Relaxed structures: SnSi4

Biaxial strain was applied to SnSi4 in the (001) plane. Positive strain is tensile. The atoms and the rest of the lattice relaxed, so that the only stress is the imposed one.

SnSi4 (I-4m2), -2% biaxial strain in the (001) plane, relaxed in r2SCAN (VASP):
{"group": "I-4m2", "cell": {"a": 3.916, "c": 28.868}, "sites": [["Si", "2a", 0, 0, 0], ["Si", "2d", 0, 0.5, 0.75], ["Si", "4e", 0, 0, 0.2042], ["Si", "4e", 0, 0, 0.4077], ["Si", "4f", 0, 0.5, 0.5465], ["Sn", "4f", 0, 0.5, 0.1482]]}

SnSi4 (I-4m2), -2% biaxial strain in the (001) plane, relaxed in PBEsol (VASP):
{"group": "I-4m2", "cell": {"a": 3.911, "c": 28.813}, "sites": [["Si", "2b", 0, 0, 0.5], ["Si", "2c", 0, 0.5, 0.25], ["Si", "4e", 0, 0, 0.0923], ["Si", "4e", 0, 0, 0.2958], ["Si", "4f", 0, 0.5, 0.0465], ["Sn", "4f", 0, 0.5, 0.6482]]}

SnSi4 (I-4m2), -1% biaxial strain in the (001) plane, relaxed in r2SCAN (VASP):
{"group": "I-4m2", "cell": {"a": 3.956, "c": 28.652}, "sites": [["Si", "2b", 0, 0, 0.5], ["Si", "2c", 0, 0.5, 0.25], ["Si", "4e", 0, 0, 0.0923], ["Si", "4e", 0, 0, 0.2958], ["Si", "4f", 0, 0.5, 0.0465], ["Sn", "4f", 0, 0.5, 0.6482]]}

SnSi4 (I-4m2), -1% biaxial strain in the (001) plane, relaxed in PBEsol (VASP):
{"group": "I-4m2", "cell": {"a": 3.951, "c": 28.579}, "sites": [["Si", "2b", 0, 0, 0.5], ["Si", "2c", 0, 0.5, 0.25], ["Si", "4e", 0, 0, 0.0922], ["Si", "4e", 0, 0, 0.2958], ["Si", "4f", 0, 0.5, 0.0465], ["Sn", "4f", 0, 0.5, 0.6482]]}

SnSi4 (I-4m2), +1% biaxial strain in the (001) plane, relaxed in r2SCAN (VASP):
{"group": "I-4m2", "cell": {"a": 4.036, "c": 28.216}, "sites": [["Si", "2b", 0, 0, 0.5], ["Si", "2c", 0, 0.5, 0.25], ["Si", "4e", 0, 0, 0.0923], ["Si", "4e", 0, 0, 0.2959], ["Si", "4f", 0, 0.5, 0.0464], ["Sn", "4f", 0, 0.5, 0.6482]]}

SnSi4 (I-4m2), +1% biaxial strain in the (001) plane, relaxed in PBEsol (VASP):
{"group": "I-4m2", "cell": {"a": 4.031, "c": 28.1}, "sites": [["Si", "2b", 0, 0, 0.5], ["Si", "2c", 0, 0.5, 0.25], ["Si", "4e", 0, 0, 0.0922], ["Si", "4e", 0, 0, 0.2958], ["Si", "4f", 0, 0.5, 0.0464], ["Sn", "4f", 0, 0.5, 0.6482]]}

SnSi4 (I-4m2), +2% biaxial strain in the (001) plane, relaxed in r2SCAN (VASP):
{"group": "I-4m2", "cell": {"a": 4.076, "c": 27.995}, "sites": [["Si", "2b", 0, 0, 0.5], ["Si", "2c", 0, 0.5, 0.25], ["Si", "4e", 0, 0, 0.0923], ["Si", "4e", 0, 0, 0.2959], ["Si", "4f", 0, 0.5, 0.0464], ["Sn", "4f", 0, 0.5, 0.6482]]}

SnSi4 (I-4m2), +2% biaxial strain in the (001) plane, relaxed in PBEsol (VASP):
{"group": "I-4m2", "cell": {"a": 4.071, "c": 27.851}, "sites": [["Si", "2b", 0, 0, 0.5], ["Si", "2c", 0, 0.5, 0.25], ["Si", "4e", 0, 0, 0.0922], ["Si", "4e", 0, 0, 0.2958], ["Si", "4f", 0, 0.5, 0.0463], ["Sn", "4f", 0, 0.5, 0.6482]]}

SnSi4 (I-4m2), +2% biaxial strain in the (001) plane, other dimensions held, relaxed in r2SCAN (VASP):
{"group": "I-4m2", "cell": {"a": 4.076, "c": 28.435}, "sites": [["Si", "2b", 0, 0, 0.5], ["Si", "2c", 0, 0.5, 0.25], ["Si", "4e", 0, 0, 0.0924], ["Si", "4e", 0, 0, 0.296], ["Si", "4f", 0, 0.5, 0.0465], ["Sn", "4f", 0, 0.5, 0.6482]]}

SnSi4 (I-4m2), +2% biaxial strain in the (001) plane, other dimensions held, relaxed in PBEsol (VASP):
{"group": "I-4m2", "cell": {"a": 4.071, "c": 28.342}, "sites": [["Si", "2a", 0, 0, 0], ["Si", "2d", 0, 0.5, 0.75], ["Si", "4e", 0, 0, 0.2041], ["Si", "4e", 0, 0, 0.4077], ["Si", "4f", 0, 0.5, 0.5464], ["Sn", "4f", 0, 0.5, 0.1482]]}
